Relaxed structures from a DFT study of interstitial B in As2Te3 (C2/m)

They can include metastable forms and reference structures, such as a clean host or a free molecule. Learned potentials proposed many of the starting structures, and made any amorphous part.

A periodic cell (As20BTe30, charge +3), relaxed in r2SCAN+rVV10:
51
Lattice="-0.8559 0 9.9521 7.3066 -10.0542 0.0239 7.3066 10.0542 0.0239" pbc="T T T"
Te 5.415 -6 0.353
Te 5.409 -2.043 0.352
Te 12.737 0.09 0.39
Te 5.43 1.921 0.368
Te 5.37 6.034 0.451
As 9.304 -4.021 1.062
As 2.861 -2.097 1.385
As 10.176 4.1 1.413
As 10.25 0.205 1.486
As 2.942 1.799 1.464
B 11.075 -4.024 2.087
Te 7.484 4.027 2.661
Te 7.482 8.032 2.662
Te 7.566 -8.013 2.905
Te 7.56 -0.03 2.901
Te 7.576 -4.025 3.035
Te 11.203 -2.115 3.324
Te 3.892 4.122 3.301
Te 3.592 -4.02 3.357
Te 3.651 -0.037 3.394
Te 10.956 2.039 3.419
As 1.151 -0.078 4.23
As 8.396 6.03 4.194
As 8.454 2.085 4.254
As 8.791 -6.146 4.416
As 8.789 -1.903 4.402
As 5.366 -6.002 5.797
As 5.367 -2.044 5.793
As 12.647 -0.037 5.811
As 5.34 2.042 5.781
As 5.308 6.03 5.845
Te 10.134 -0.039 6.536
Te 2.825 2.053 6.51
Te 2.864 -2.008 6.554
Te 10.171 4.02 6.58
Te 10.139 -4.018 6.694
Te 6.336 -0.004 7.25
Te 6.334 -8.042 7.256
Te 6.346 -4.021 7.324
Te 6.252 3.997 7.373
Te 6.248 8.058 7.376
As 3.616 -4.023 8.5
As 10.871 -1.972 8.623
As 3.653 -0.105 8.599
As 10.962 2.115 8.624
As 3.57 3.983 8.598
Te 8.195 -6.192 9.529
Te 8.189 -1.853 9.529
Te 1.106 -0.012 9.614
Te 8.416 2.02 9.64
Te 8.393 6.026 9.594

A periodic cell (As20BTe30, charge +1), relaxed in r2SCAN+rVV10:
51
Lattice="-0.8559 0 9.9521 7.3066 -10.0542 0.0239 7.3066 10.0542 0.0239" pbc="T T T"
Te 5.418 -2.034 0.327
Te 5.421 2.03 0.326
Te 5.401 -6.095 0.407
Te 12.62 -0.002 0.376
Te 5.399 6.092 0.406
As 2.891 -2.064 1.434
As 10.063 -0.004 1.448
As 2.895 2.059 1.435
As 10.106 -3.976 1.475
As 10.103 3.973 1.474
Te 7.512 -4.087 2.767
Te 7.471 -0.004 2.781
Te 7.509 4.077 2.765
Te 7.688 -8.246 2.909
Te 7.685 8.244 2.907
Te 3.713 -4.062 3.343
Te 3.73 -0.003 3.303
Te 3.717 4.057 3.342
Te 10.937 -1.981 3.39
Te 10.934 1.977 3.389
B 1.541 -0.002 3.784
As 8.471 -2.045 4.245
As 8.469 2.037 4.246
As 8.583 -6.103 4.301
As 8.578 6.096 4.295
As 5.143 -1.944 5.612
As 5.144 1.941 5.614
As 5.199 -6.048 5.763
As 1.201 -0.003 5.803
As 5.197 6.043 5.767
As 12.651 -0.002 5.911
Te 10.025 -4.032 6.621
Te 2.629 -2.076 6.575
Te 10.123 -0.002 6.624
Te 2.63 2.07 6.577
Te 10.029 4.032 6.617
Te 6.201 -3.961 7.103
Te 6.239 -0.003 7.082
Te 6.204 3.956 7.104
Te 6.19 -7.972 7.38
Te 6.19 7.968 7.383
As 10.776 -1.967 8.603
As 10.775 1.963 8.602
As 3.614 -4.177 8.725
As 3.627 -0.002 8.703
As 3.616 4.171 8.724
Te 8.24 -2.006 9.646
Te 8.24 2.003 9.646
Te 8.374 -5.992 9.686
Te 1.087 -0.002 9.658
Te 8.369 5.988 9.682

A periodic cell (As20BTe30, charge -1), relaxed in r2SCAN+rVV10:
51
Lattice="-0.8559 0 9.9521 7.3066 -10.0542 0.0239 7.3066 10.0542 0.0239" pbc="T T T"
B 2.673 -0.02 0.19
Te 12.602 0.041 0.3
Te 5.434 -6.016 0.36
Te 5.396 6.141 0.38
Te 5.567 -2.039 0.505
Te 5.595 2.073 0.538
As 9.653 0.093 1.167
As 2.966 -1.76 1.326
As 2.994 1.698 1.381
As 10.24 -4.218 1.488
As 10.252 4.274 1.465
Te 7.588 -8.104 2.666
Te 7.566 8.122 2.708
Te 7.533 4.239 2.799
Te 7.522 0.113 2.858
Te 7.527 -4.183 2.962
Te 3.767 -3.889 3.434
Te 10.998 2.12 3.432
Te 3.791 3.983 3.354
Te 11.014 -2.029 3.479
Te 3.703 0.077 3.629
As 8.511 2.169 4.245
As 8.62 -6.191 4.291
As 1.159 0.021 4.252
As 8.584 6.164 4.302
As 8.701 -2.388 4.622
As 4.737 -6.009 5.268
As 4.795 6.075 5.307
As 12.37 0.013 5.604
As 5.366 -1.883 5.91
As 5.267 2 5.926
Te 9.71 -4.073 6.501
Te 9.943 0.07 6.603
Te 9.817 4.171 6.672
Te 2.86 -1.882 6.792
Te 6.04 -7.861 6.903
Te 2.796 1.998 6.864
Te 6.033 7.942 6.966
Te 6.216 -4.072 7.109
Te 6.116 4.199 7.122
Te 6.36 0.077 7.455
As 3.709 -3.961 8.547
As 10.904 2.093 8.5
As 10.884 -1.915 8.559
As 3.709 3.859 8.739
As 3.58 -0.057 8.858
Te 0.069 0.094 8.911
Te 8.195 -1.996 9.614
Te 8.274 2.244 9.562
Te 8.408 -6.198 9.721
Te 8.422 6.279 9.669

A periodic cell (As20BTe30, charge -1, atomic moments summing to 1.2 μB), relaxed in r2SCAN+rVV10:
51
Lattice="-0.8559 0 9.9521 7.3066 -10.0542 0.0239 7.3066 10.0542 0.0239" pbc="T T T"
B 2.77 0.02 0.063
Te 5.402 -6.052 0.403
Te 5.561 -2.053 0.407
Te 5.572 2.115 0.403
Te 5.411 6.129 0.389
Te 12.384 0.035 0.508
As 9.838 0.034 1.24
As 3.019 -1.699 1.267
As 3.038 1.737 1.273
As 10.27 -4.045 1.541
As 10.256 4.115 1.546
Te 7.589 -8.044 2.74
Te 7.564 8.127 2.715
Te 7.475 -4.122 2.803
Te 7.455 4.179 2.777
Te 7.227 0.026 2.861
Te 10.843 -1.957 3.442
Te 10.839 2.039 3.442
Te 3.77 -3.991 3.465
Te 3.799 4.064 3.454
Te 3.751 0.036 3.579
As 1.187 0.031 4.24
As 8.352 2.088 4.232
As 8.604 -6.059 4.29
As 8.366 -2.029 4.251
As 8.563 6.13 4.255
As 4.91 -5.907 5.469
As 4.907 5.973 5.454
As 5.293 -1.935 5.84
As 12.592 0.047 5.753
As 5.284 1.993 5.836
Te 10.097 0.04 6.572
Te 9.89 -4.031 6.684
Te 9.895 4.101 6.692
Te 2.816 -1.935 6.755
Te 2.807 2 6.759
Te 6.239 -7.888 7.091
Te 6.178 -4.119 7.104
Te 6.172 4.178 7.09
Te 6.234 7.98 7.086
Te 6.426 0.031 7.275
As 3.585 -3.98 8.584
As 10.873 -2.009 8.557
As 10.868 2.077 8.562
As 3.583 4.036 8.586
As 3.594 0.016 8.747
Te -0.053 0.042 9.14
Te 8.325 -2.086 9.591
Te 8.317 2.153 9.592
Te 8.405 -6.171 9.711
Te 8.396 6.241 9.7

A periodic cell (As20BTe30, charge -3), relaxed in r2SCAN+rVV10:
51
Lattice="-0.8559 0 9.9521 7.3066 -10.0542 0.0239 7.3066 10.0542 0.0239" pbc="T T T"
B 2.803 -0.023 0.103
Te 5.473 -6.138 0.359
Te 5.701 -2.086 0.379
Te 5.702 2.05 0.381
Te 5.472 6.097 0.357
Te 12.164 -0.023 0.486
As 9.613 -0.022 0.988
As 3.137 -1.737 1.292
As 3.136 1.691 1.293
As 10.362 -4.127 1.581
As 10.366 4.09 1.583
Te 7.694 -8.121 2.537
Te 7.694 8.071 2.539
Te 7.555 -4.164 2.81
Te 7.557 4.124 2.816
Te 7.186 -0.017 3.159
Te 10.948 -1.99 3.368
Te 10.956 1.95 3.368
Te 3.841 -4.036 3.465
Te 3.837 3.997 3.463
Te 3.744 -0.022 3.679
As 1.161 -0.024 4.125
As 8.653 -6.115 4.277
As 8.502 -2.104 4.305
As 8.508 2.064 4.311
As 8.655 6.077 4.282
As 4.994 -6.062 5.442
As 4.995 6.021 5.451
As 12.68 -0.021 5.749
As 5.395 -1.995 5.891
As 5.387 1.957 5.889
Te 10.132 -0.018 6.48
Te 9.93 -4.122 6.614
Te 9.93 4.082 6.612
Te 2.894 -1.989 6.778
Te 2.888 1.947 6.777
Te 6.302 -8.018 7.139
Te 6.288 -4.224 7.066
Te 6.286 4.18 7.068
Te 6.304 7.979 7.149
Te 6.503 -0.018 7.341
As 10.876 -2.089 8.488
As 10.873 2.045 8.49
As 3.711 -3.975 8.637
As 3.705 3.932 8.637
As 3.552 -0.019 8.72
Te 8.322 -2.23 9.451
Te -0.176 -0.022 9.493
Te 8.319 2.191 9.456
Te 8.501 -6.273 9.718
Te 8.508 6.224 9.716

A periodic cell (As20BTe30, charge -2, atomic moments summing to 0.6 μB), relaxed in r2SCAN+rVV10:
51
Lattice="-0.8559 0 9.9521 7.3066 -10.0542 0.0239 7.3066 10.0542 0.0239" pbc="T T T"
B 2.753 0.04 0.044
Te 5.416 -6.055 0.394
Te 5.545 -2.038 0.415
Te 5.629 2.098 0.389
Te 5.406 6.12 0.373
Te 12.265 0.019 0.504
As 2.977 -1.687 1.215
As 9.731 -0.051 1.16
As 3.09 1.719 1.314
As 10.282 -4.124 1.556
As 10.291 4.121 1.573
Te 7.531 8.146 2.634
Te 7.591 -8.028 2.692
Te 7.452 4.16 2.748
Te 7.485 -4.111 2.846
Te 7.181 0.046 3.027
Te 10.869 -1.944 3.402
Te 10.893 2.066 3.439
Te 3.713 -3.944 3.478
Te 3.785 4.062 3.45
Te 3.703 0.035 3.614
As 1.133 0.029 4.189
As 8.494 6.151 4.208
As 8.611 -6.05 4.317
As 8.423 -2.04 4.292
As 8.395 2.11 4.262
As 4.848 -5.94 5.39
As 4.989 6.047 5.533
As 12.585 -0.019 5.725
As 5.373 -1.949 5.899
As 5.36 2 5.887
Te 9.91 -4.047 6.645
Te 10.082 0.045 6.551
Te 2.864 -1.934 6.741
Te 2.857 1.999 6.737
Te 9.865 4.122 6.686
Te 6.25 -7.899 6.936
Te 6.199 -4.165 7.106
Te 6.198 4.203 7.141
Te 6.268 8.045 7.196
Te 6.471 0.041 7.357
As 10.848 -2.044 8.546
As 10.861 2.063 8.544
As 3.601 -3.99 8.574
As 3.602 3.969 8.61
As 3.564 -0.017 8.729
Te -0.136 0.243 9.251
Te 8.285 -2.14 9.521
Te 8.332 2.169 9.576
Te 8.417 -6.205 9.719
Te 8.398 6.252 9.682

A periodic cell (As20BTe30, atomic moments summing to 0.6 μB), relaxed in r2SCAN+rVV10:
51
Lattice="-0.8559 0 9.9521 7.3066 -10.0542 0.0239 7.3066 10.0542 0.0239" pbc="T T T"
B 2.726 0.008 0.132
Te 5.413 6.11 0.336
Te 5.413 -6.034 0.395
Te 12.523 0.029 0.382
Te 5.547 2.123 0.443
Te 5.547 -2.055 0.472
As 9.896 0.014 1.226
As 2.971 -1.738 1.282
As 2.983 1.743 1.312
As 10.273 -4.075 1.494
As 10.239 4.116 1.508
Te 7.588 8.145 2.717
Te 7.613 -8.057 2.757
Te 7.501 4.168 2.8
Te 7.546 -4.095 2.907
Te 7.441 0.016 2.882
Te 11.008 -1.976 3.409
Te 10.944 2.098 3.443
Te 3.831 4.033 3.435
Te 3.781 -3.941 3.473
Te 3.77 0.033 3.55
As 8.653 -6.071 4.331
As 1.219 0.031 4.267
As 8.467 2.095 4.274
As 8.578 6.138 4.268
As 8.587 -2.07 4.356
As 4.783 -5.876 5.381
As 4.779 5.957 5.36
As 12.471 0.057 5.717
As 5.254 -1.931 5.833
As 5.21 1.981 5.836
Te 9.781 -4.051 6.639
Te 10.001 0.07 6.596
Te 9.827 4.156 6.718
Te 2.8 -1.902 6.807
Te 2.754 1.954 6.816
Te 6.1 -7.845 7.036
Te 6.106 4.167 7.05
Te 6.08 7.955 7.028
Te 6.142 -4.103 7.078
Te 6.314 0.037 7.347
As 10.869 -2.007 8.508
As 3.607 -3.987 8.578
As 10.895 2.11 8.566
As 3.604 3.982 8.606
As 3.622 -0.014 8.837
Te 0.069 0.042 8.936
Te 8.301 -2.063 9.634
Te 8.319 2.147 9.644
Te 8.398 -6.152 9.724
Te 8.388 6.226 9.693

A periodic cell (As20BTe30, charge +2, atomic moments summing to 0.6 μB), relaxed in r2SCAN+rVV10:
51
Lattice="-0.8559 0 9.9521 7.3066 -10.0542 0.0239 7.3066 10.0542 0.0239" pbc="T T T"
Te 5.429 -5.992 0.363
Te 5.425 -2.052 0.361
Te 12.734 0.061 0.406
Te 5.428 1.949 0.38
Te 5.286 6.033 0.481
As 9.079 -4.021 1.064
As 2.887 -2.081 1.403
As 2.921 1.871 1.441
As 10.196 4.081 1.425
As 10.228 0.136 1.467
B 10.912 -4.022 2.022
Te 7.465 4.029 2.649
Te 7.465 8.032 2.651
Te 7.522 -8.017 2.845
Te 7.517 -0.029 2.844
Te 11.09 -2.137 3.314
Te 3.787 4.144 3.288
Te 3.587 -4.025 3.402
Te 7.342 -4.022 3.367
Te 3.628 0.001 3.383
Te 10.935 2.005 3.409
As 1.125 -0.056 4.195
As 8.43 2.064 4.219
As 8.384 6.029 4.182
As 8.702 -6.147 4.414
As 8.697 -1.899 4.417
As 5.409 -6.033 5.824
As 5.405 -2.008 5.823
As 12.721 -0.038 5.82
As 5.415 2.046 5.793
As 5.396 6.03 5.835
Te 2.9 2.029 6.526
Te 10.211 -4.022 6.637
Te 2.899 -2.001 6.55
Te 10.207 -0.019 6.552
Te 10.208 4.011 6.57
Te 6.387 -8.073 7.294
Te 6.379 -4.019 7.323
Te 6.387 0.027 7.293
Te 6.371 4.015 7.34
Te 6.37 8.044 7.339
As 3.621 -4.024 8.502
As 10.912 -1.976 8.602
As 3.658 -0.083 8.608
As 10.966 2.091 8.63
As 3.606 3.984 8.579
Te 8.291 -6.161 9.457
Te 8.289 -1.883 9.454
Te 1.117 -0.029 9.613
Te 8.423 2.033 9.634
Te 8.411 6.028 9.603

A periodic cell (As20BTe30, charge -3), relaxed in r2SCAN+rVV10:
51
Lattice="-0.8559 0 9.9521 7.3066 -10.0542 0.0239 7.3066 10.0542 0.0239" pbc="T T T"
B 2.714 0.033 0.091
Te 5.413 -6.08 0.364
Te 5.609 -2.025 0.422
Te 5.613 2.088 0.417
Te 5.419 6.146 0.353
Te 12.049 0.032 0.493
As 9.499 0.041 0.937
As 3.039 -1.673 1.288
As 3.049 1.738 1.29
As 10.331 -4.104 1.607
As 10.322 4.161 1.608
Te 7.594 -8.048 2.516
Te 7.588 8.124 2.506
Te 7.509 -4.101 2.84
Te 7.496 4.17 2.819
Te 7.162 0.022 3.253
Te 10.959 -1.975 3.401
Te 10.927 2.037 3.397
Te 3.746 -3.962 3.457
Te 3.765 4.029 3.46
Te 3.634 0.028 3.681
As 1.049 0.034 4.091
As 8.551 6.154 4.249
As 8.567 -6.085 4.265
As 8.475 2.121 4.345
As 8.511 -2.068 4.359
As 4.952 -6.009 5.435
As 4.948 6.084 5.431
As 12.619 0.042 5.724
As 5.391 -1.942 5.937
As 5.39 2.001 5.934
Te 10.08 0.039 6.491
Te 9.895 -4.08 6.62
Te 9.897 4.141 6.617
Te 2.865 -1.939 6.763
Te 2.866 1.997 6.768
Te 6.246 -7.946 7.112
Te 6.254 -4.176 7.099
Te 6.249 4.231 7.098
Te 6.246 8.033 7.107
Te 6.466 0.031 7.434
As 10.812 -2.037 8.489
As 10.813 2.117 8.483
As 3.657 -3.901 8.646
As 3.657 3.964 8.643
As 3.486 0.03 8.731
Te 8.256 -2.185 9.445
Te -0.255 0.048 9.441
Te 8.252 2.255 9.436
Te 8.451 -6.214 9.717
Te 8.449 6.279 9.706

A periodic cell (As20BTe30, charge +3), relaxed in HSE06:
51
Lattice="-0.8559 0 9.9521 7.3066 -10.0542 0.0239 7.3066 10.0542 0.0239" pbc="T T T"
Te 5.386 -5.998 0.326
Te 5.388 -2.041 0.321
Te 5.403 1.93 0.33
Te 12.709 0.081 0.362
Te 5.33 6.032 0.453
As 9.305 -4.025 1.071
As 2.871 -2.101 1.38
As 10.176 4.108 1.407
As 10.262 0.227 1.48
As 2.957 1.78 1.452
B 11.072 -4.023 2.095
Te 7.511 4.028 2.652
Te 7.512 8.035 2.656
Te 7.599 -8.027 2.911
Te 7.597 -0.019 2.909
Te 7.629 -4.023 3.056
Te 3.598 -4.023 3.343
Te 11.211 -2.119 3.322
Te 3.907 4.126 3.295
Te 3.662 -0.034 3.372
Te 10.964 2.043 3.397
As 1.185 -0.084 4.221
As 8.487 2.091 4.243
As 8.42 6.031 4.161
As 8.82 -6.164 4.406
As 8.816 -1.889 4.402
As 5.355 -6.018 5.813
As 5.353 -2.031 5.814
As 12.635 -0.043 5.835
As 5.328 2.052 5.807
As 5.288 6.034 5.855
Te 10.134 -0.045 6.536
Te 2.827 2.055 6.509
Te 2.869 -2.02 6.555
Te 10.176 4.026 6.578
Te 10.14 -4.022 6.681
Te 6.301 -8.049 7.278
Te 6.319 -4.025 7.318
Te 6.301 0.003 7.275
Te 6.225 4.015 7.377
Te 6.224 8.047 7.38
As 3.596 -4.025 8.491
As 10.846 -1.979 8.63
As 3.634 -0.115 8.604
As 10.94 2.122 8.635
As 3.544 3.987 8.604
Te 8.205 -6.164 9.549
Te 8.202 -1.881 9.551
Te 1.115 -0.018 9.633
Te 8.405 6.03 9.605
Te 8.42 2.024 9.663

A periodic cell (As20BTe30, charge +2, net moment 1 μB), relaxed in HSE06:
51
Lattice="-0.8559 0 9.9521 7.3066 -10.0542 0.0239 7.3066 10.0542 0.0239" pbc="T T T"
Te 5.404 -5.997 0.333
Te 5.407 -2.044 0.329
Te 12.711 0.057 0.383
Te 5.406 1.954 0.353
Te 5.246 6.033 0.493
As 9.077 -4.025 1.062
As 2.9 -2.082 1.386
As 2.943 1.843 1.436
As 10.203 4.089 1.411
As 10.247 0.163 1.464
B 10.894 -4.023 2.034
Te 7.489 4.027 2.635
Te 7.491 8.035 2.638
Te 7.552 -8.02 2.854
Te 7.55 -0.026 2.857
Te 11.092 -2.145 3.307
Te 3.786 4.153 3.284
Te 3.583 -4.023 3.382
Te 7.409 -4.024 3.378
Te 3.632 -0.002 3.369
Te 10.935 2.009 3.394
As 8.394 6.031 4.144
As 1.149 -0.06 4.182
As 8.451 2.069 4.205
As 8.719 -6.155 4.418
As 8.72 -1.895 4.417
As 5.401 -6.036 5.838
As 5.4 -2.013 5.837
As 12.704 -0.04 5.846
As 5.397 2.051 5.821
As 5.382 6.033 5.848
Te 2.902 2.039 6.544
Te 10.215 -4.021 6.64
Te 2.911 -2.003 6.553
Te 10.208 -0.027 6.567
Te 10.218 4.011 6.576
Te 6.355 -8.069 7.305
Te 6.358 -4.024 7.323
Te 6.356 0.021 7.302
Te 6.342 4.021 7.344
Te 6.34 8.041 7.345
As 3.614 -4.025 8.502
As 10.886 -1.984 8.614
As 3.646 -0.082 8.601
As 10.952 2.09 8.631
As 3.585 3.993 8.588
Te 8.302 -6.156 9.466
Te 8.296 -1.891 9.469
Te 1.133 -0.024 9.622
Te 8.425 6.03 9.614
Te 8.438 2.03 9.651

A periodic cell (As20BTe30, charge +1), relaxed in HSE06:
51
Lattice="-0.8559 0 9.9521 7.3066 -10.0542 0.0239 7.3066 10.0542 0.0239" pbc="T T T"
Te 5.41 -2.022 0.311
Te 5.411 2.019 0.31
Te 5.364 -6.095 0.379
Te 12.597 -0.002 0.356
Te 5.365 6.094 0.378
As 2.919 -2.05 1.442
As 2.922 2.044 1.442
As 10.115 -3.975 1.476
As 10.08 -0.004 1.455
As 10.113 3.967 1.476
Te 7.555 -4.084 2.771
Te 7.496 -0.003 2.779
Te 7.553 4.078 2.768
Te 7.729 -8.254 2.92
Te 7.726 8.251 2.922
Te 3.728 -4.05 3.33
Te 3.75 -0.003 3.297
Te 3.731 4.044 3.33
Te 10.935 -1.981 3.383
Te 10.934 1.976 3.383
B 1.576 -0.002 3.785
As 8.491 -2.039 4.237
As 8.49 2.032 4.236
As 8.616 -6.102 4.29
As 8.613 6.095 4.289
As 5.118 -1.949 5.598
As 5.119 1.946 5.6
As 5.163 -6.04 5.78
As 1.221 -0.003 5.79
As 5.163 6.038 5.782
As 12.62 -0.002 5.927
Te 10.013 -4.018 6.623
Te 2.634 -2.07 6.571
Te 10.107 -0.001 6.627
Te 2.634 2.064 6.573
Te 10.014 4.017 6.621
Te 6.159 -3.946 7.099
Te 6.191 -0.003 7.053
Te 6.161 3.943 7.098
Te 6.167 -7.977 7.368
Te 6.168 7.975 7.37
As 10.763 -1.955 8.603
As 10.762 1.95 8.602
As 3.58 -4.182 8.721
As 3.612 -0.002 8.732
As 3.581 4.177 8.721
Te 8.38 -6 9.72
Te 8.269 -2.013 9.676
Te 1.102 -0.003 9.69
Te 8.268 2.005 9.676
Te 8.378 5.992 9.72

A periodic cell (As20BTe30, charge -2, net moment 1 μB), relaxed in HSE06:
51
Lattice="-0.8559 0 9.9521 7.3066 -10.0542 0.0239 7.3066 10.0542 0.0239" pbc="T T T"
B 2.747 0.03 0.041
Te 5.385 -6.057 0.376
Te 5.535 -2.025 0.375
Te 5.614 2.09 0.362
Te 5.371 6.122 0.371
Te 12.227 0.02 0.493
As 9.718 -0.052 1.143
As 2.988 -1.696 1.208
As 3.105 1.704 1.301
As 10.287 -4.15 1.578
As 10.314 4.121 1.598
Te 7.636 -8.033 2.645
Te 7.588 8.155 2.606
Te 7.48 4.153 2.773
Te 7.494 -4.107 2.85
Te 7.215 0.047 3.071
Te 10.856 -1.94 3.37
Te 10.885 2.061 3.413
Te 3.714 -3.966 3.453
Te 3.765 4.08 3.452
Te 3.71 0.042 3.601
As 1.169 0.038 4.16
As 8.515 6.154 4.191
As 8.595 -6.065 4.285
As 8.448 -2.046 4.301
As 8.428 2.111 4.285
As 4.873 -5.935 5.445
As 5.01 6.058 5.598
As 12.559 -0.018 5.751
As 5.354 -1.921 5.883
As 5.346 2.009 5.881
Te 10.071 0.049 6.545
Te 9.925 -4.039 6.653
Te 2.87 -1.932 6.743
Te 2.865 2.013 6.728
Te 9.878 4.134 6.688
Te 6.226 -7.908 6.956
Te 6.197 -4.13 7.086
Te 6.205 4.19 7.148
Te 6.242 8.052 7.228
Te 6.446 0.052 7.335
As 10.816 2.054 8.547
As 3.6 -3.965 8.589
As 10.8 -2.069 8.566
As 3.599 3.93 8.626
As 3.542 -0.032 8.71
Te -0.147 0.246 9.285
Te 8.268 -2.137 9.521
Te 8.327 2.161 9.575
Te 8.446 -6.224 9.736
Te 8.431 6.271 9.69

A periodic cell (As20BTe30, net moment 1 μB), relaxed in HSE06:
51
Lattice="-0.8559 0 9.9521 7.3066 -10.0542 0.0239 7.3066 10.0542 0.0239" pbc="T T T"
B 2.727 0.008 0.148
Te 12.555 0.029 0.333
Te 5.382 6.112 0.328
Te 5.391 -6.033 0.367
Te 5.544 -2.04 0.444
Te 5.539 2.116 0.422
As 9.936 0.018 1.244
As 3 -1.736 1.289
As 3.012 1.745 1.314
As 10.266 -4.08 1.495
As 10.255 4.12 1.51
Te 7.64 -8.064 2.737
Te 7.623 8.138 2.719
Te 7.523 4.156 2.812
Te 7.553 -4.081 2.893
Te 7.497 0.022 2.869
Te 10.998 -1.987 3.397
Te 10.954 2.094 3.428
Te 3.807 4.042 3.433
Te 3.769 -3.953 3.466
Te 3.779 0.036 3.551
As 1.259 0.032 4.246
As 8.638 -6.078 4.289
As 8.597 -2.054 4.333
As 8.507 2.093 4.266
As 8.585 6.137 4.256
As 4.785 -5.863 5.427
As 4.777 5.94 5.421
As 12.422 0.05 5.726
As 5.204 -1.919 5.847
As 5.164 1.982 5.846
Te 9.978 0.063 6.611
Te 9.788 -4.063 6.665
Te 9.827 4.165 6.73
Te 2.771 -1.896 6.822
Te 2.734 1.96 6.827
Te 6.055 -7.851 7.029
Te 6.045 7.953 7.032
Te 6.118 -4.079 7.078
Te 6.091 4.15 7.062
Te 6.256 0.045 7.344
As 10.868 -2.004 8.514
As 3.585 -3.973 8.578
As 10.894 2.092 8.555
As 3.589 3.968 8.612
As 3.631 -0.016 8.829
Te 0.14 0.044 8.881
Te 8.418 -6.173 9.746
Te 8.313 -2.039 9.655
Te 8.332 2.129 9.668
Te 8.412 6.243 9.723

A periodic cell (As20BTe30, charge -1), relaxed in HSE06:
51
Lattice="-0.8559 0 9.9521 7.3066 -10.0542 0.0239 7.3066 10.0542 0.0239" pbc="T T T"
B 2.624 -0.06 0.175
Te 5.5 -5.964 0.346
Te 12.825 0.054 0.26
Te 5.344 6.092 0.442
Te 5.553 -1.979 0.498
Te 5.529 2.039 0.528
As 9.731 0.259 1.09
As 2.953 -1.772 1.312
As 2.969 1.629 1.386
As 10.324 4.343 1.371
As 10.244 -4.329 1.541
Te 7.518 8.098 2.641
Te 7.537 -8.152 2.678
Te 7.527 4.221 2.68
Te 7.713 0.221 2.791
Te 7.466 -4.318 3.035
Te 3.688 -3.908 3.439
Te 3.742 3.944 3.38
Te 11.032 2.134 3.491
Te 10.861 -2.064 3.599
Te 3.622 0.057 3.632
As 1.103 -0.044 4.22
As 8.533 2.286 4.205
As 8.494 6.17 4.173
As 8.591 -6.318 4.292
As 8.574 -2.559 4.71
As 4.735 -6.055 5.184
As 4.72 6.119 5.313
As 12.393 -0.029 5.597
As 5.429 -1.809 5.973
As 5.262 1.995 5.99
Te 9.682 -4.081 6.579
Te 10.012 0.073 6.658
Te 9.922 4.177 6.707
Te 6.039 -7.862 6.807
Te 2.922 -1.89 6.783
Te 2.784 1.985 6.883
Te 6.024 7.897 6.926
Te 6.261 -3.98 7.171
Te 6.056 4.175 7.179
Te 6.345 0.122 7.54
As 10.893 2.176 8.325
As 3.88 -3.888 8.617
As 10.928 -1.858 8.653
As 3.475 -0.06 8.822
As 3.663 3.813 8.768
Te 0.035 0.075 8.868
Te 8.286 2.325 9.474
Te 8.297 -1.868 9.659
Te 8.51 6.285 9.659
Te 8.392 -6.215 9.764

A periodic cell (As20BTe30, charge -3), relaxed in HSE06:
51
Lattice="-0.8559 0 9.9521 7.3066 -10.0542 0.0239 7.3066 10.0542 0.0239" pbc="T T T"
B 2.707 0.031 0.086
Te 5.38 -6.078 0.349
Te 5.389 6.146 0.341
Te 5.61 -2.013 0.387
Te 5.612 2.08 0.384
Te 12.029 0.032 0.47
As 9.499 0.036 0.931
As 3.054 -1.668 1.283
As 3.06 1.731 1.286
As 10.344 -4.112 1.619
As 10.333 4.172 1.622
Te 7.642 -8.056 2.485
Te 7.637 8.126 2.479
Te 7.516 4.162 2.846
Te 7.53 -4.097 2.856
Te 7.194 0.026 3.287
Te 10.932 -1.967 3.369
Te 10.915 2.029 3.361
Te 3.745 -3.984 3.456
Te 3.761 4.051 3.454
Te 3.648 0.03 3.667
As 1.09 0.033 4.062
As 8.579 -6.089 4.243
As 8.562 6.159 4.233
As 8.534 -2.069 4.369
As 8.514 2.124 4.358
As 4.969 -6.005 5.484
As 4.962 6.081 5.481
As 12.575 0.037 5.762
As 5.371 -1.925 5.918
As 5.371 1.991 5.92
Te 10.053 0.037 6.495
Te 9.903 -4.082 6.613
Te 9.909 4.144 6.616
Te 2.877 -1.937 6.771
Te 2.877 2.001 6.774
Te 6.213 -7.96 7.142
Te 6.243 -4.147 7.083
Te 6.242 4.211 7.08
Te 6.213 8.039 7.144
Te 6.437 0.031 7.405
As 10.775 -2.058 8.499
As 10.772 2.135 8.492
As 3.655 -3.868 8.665
As 3.462 0.031 8.716
As 3.66 3.932 8.66
Te 8.248 -2.177 9.44
Te 8.244 2.245 9.435
Te -0.275 0.041 9.487
Te 8.483 -6.237 9.729
Te 8.477 6.303 9.722

A periodic cell (As20BTe30, charge +3), relaxed in DD-RSH-CAM:
51
Lattice="-0.8559 0 9.9521 7.3066 -10.0542 0.0239 7.3066 10.0542 0.0239" pbc="T T T"
Te 5.397 -5.997 0.34
Te 5.398 -2.041 0.334
Te 5.414 1.933 0.337
Te 12.721 0.077 0.368
Te 5.34 6.031 0.451
As 9.299 -4.025 1.077
As 2.859 -2.091 1.386
As 10.164 4.098 1.412
As 10.245 0.202 1.481
As 2.939 1.804 1.454
B 11.078 -4.023 2.099
Te 7.501 4.028 2.645
Te 7.503 8.034 2.652
Te 7.6 -8.017 2.902
Te 7.598 -0.028 2.899
Te 7.611 -4.023 3.079
Te 11.228 -2.11 3.328
Te 3.923 4.118 3.302
Te 3.598 -4.024 3.354
Te 3.668 -0.035 3.379
Te 10.972 2.044 3.403
As 1.177 -0.08 4.233
As 8.408 6.03 4.176
As 8.481 2.088 4.252
As 8.824 -6.164 4.427
As 8.822 -1.888 4.423
As 5.36 -6.016 5.8
As 5.357 -2.032 5.802
As 12.642 -0.043 5.816
As 5.332 2.052 5.791
As 5.284 6.034 5.834
Te 2.862 -2.017 6.549
Te 10.129 -0.034 6.532
Te 2.819 2.042 6.506
Te 10.171 4.023 6.57
Te 10.125 -4.023 6.671
Te 6.31 -8.048 7.278
Te 6.33 -4.024 7.322
Te 6.309 0.002 7.278
Te 6.231 4.016 7.373
Te 6.23 8.045 7.376
As 3.609 -4.025 8.494
As 10.857 -1.973 8.621
As 3.642 -0.111 8.6
As 10.95 2.119 8.63
As 3.554 3.982 8.596
Te 8.195 -6.183 9.541
Te 8.192 -1.863 9.543
Te 1.1 -0.014 9.627
Te 8.395 6.029 9.596
Te 8.407 2.02 9.657
